Relaxed structures: Y2BiSbS6

In Y2BiSbS6, every S atom was replaced by Se or Te. Each began in the structure of Y2BiSbS6, and the atoms and the lattice relaxed within its symmetry.

Y2BiSbSe6 (Pm), relaxed in PBEsol:
{"group": "Pm", "cell": {"a": 7.743, "b": 4.157, "c": 8.045, "beta": 93.79}, "sites": [["Bi", "1b", 0.4145, 0.5, 0.8345], ["Sb", "1a", 0.5912, 0, 0.1731], ["Se", "1a", 0.188, 0, 0.0236], ["Se", "1a", 0.5451, 0, 0.6536], ["Se", "1a", 0.8745, 0, 0.3745], ["Se", "1b", 0.1191, 0.5, 0.6213], ["Se", "1b", 0.4607, 0.5, 0.3405], ["Se", "1b", 0.8086, 0.5, 0.9791], ["Y", "1a", 0.9119, 0, 0.7565], ["Y", "1b", 0.0864, 0.5, 0.2433]]}

Y2BiSbTe6 (Pm), relaxed in PBEsol:
{"group": "Pm", "cell": {"a": 8.377, "b": 4.391, "c": 8.577, "beta": 94.81}, "sites": [["Bi", "1b", 0.4176, 0.5, 0.8455], ["Sb", "1a", 0.5874, 0, 0.1623], ["Te", "1a", 0.1857, 0, 0.0208], ["Te", "1a", 0.538, 0, 0.6525], ["Te", "1a", 0.8725, 0, 0.3729], ["Te", "1b", 0.1234, 0.5, 0.6239], ["Te", "1b", 0.4663, 0.5, 0.3424], ["Te", "1b", 0.8108, 0.5, 0.9806], ["Y", "1a", 0.9071, 0, 0.7516], ["Y", "1b", 0.0911, 0.5, 0.2475]]}

Y2BiSbSe6 (Pm), held on the lattice of Y2BiSbS6, relaxed in r2SCAN:
{"group": "Pm", "cell": {"a": 7.549, "b": 4.061, "c": 7.783, "beta": 93.34}, "sites": [["Bi", "1b", 0.4177, 0.5, 0.8417], ["Sb", "1a", 0.5885, 0, 0.1676], ["Se", "1a", 0.1865, 0, 0.0227], ["Se", "1a", 0.5414, 0, 0.6504], ["Se", "1a", 0.8691, 0, 0.3742], ["Se", "1b", 0.1254, 0.5, 0.6214], ["Se", "1b", 0.4631, 0.5, 0.3432], ["Se", "1b", 0.8099, 0.5, 0.9797], ["Y", "1a", 0.9095, 0, 0.7501], ["Y", "1b", 0.0888, 0.5, 0.249]]}

Y2BiSbSe6 (Pm), held on the lattice of Y2BiSbS6, relaxed in PBEsol:
{"group": "Pm", "cell": {"a": 7.451, "b": 4.018, "c": 7.634, "beta": 93.45}, "sites": [["Bi", "1b", 0.4201, 0.5, 0.8466], ["Sb", "1a", 0.5854, 0, 0.1621], ["Se", "1a", 0.1847, 0, 0.021], ["Se", "1a", 0.5378, 0, 0.6436], ["Se", "1a", 0.8701, 0, 0.3738], ["Se", "1b", 0.1249, 0.5, 0.6225], ["Se", "1b", 0.4663, 0.5, 0.3492], ["Se", "1b", 0.8124, 0.5, 0.9819], ["Y", "1a", 0.9062, 0, 0.747], ["Y", "1b", 0.0921, 0.5, 0.2524]]}
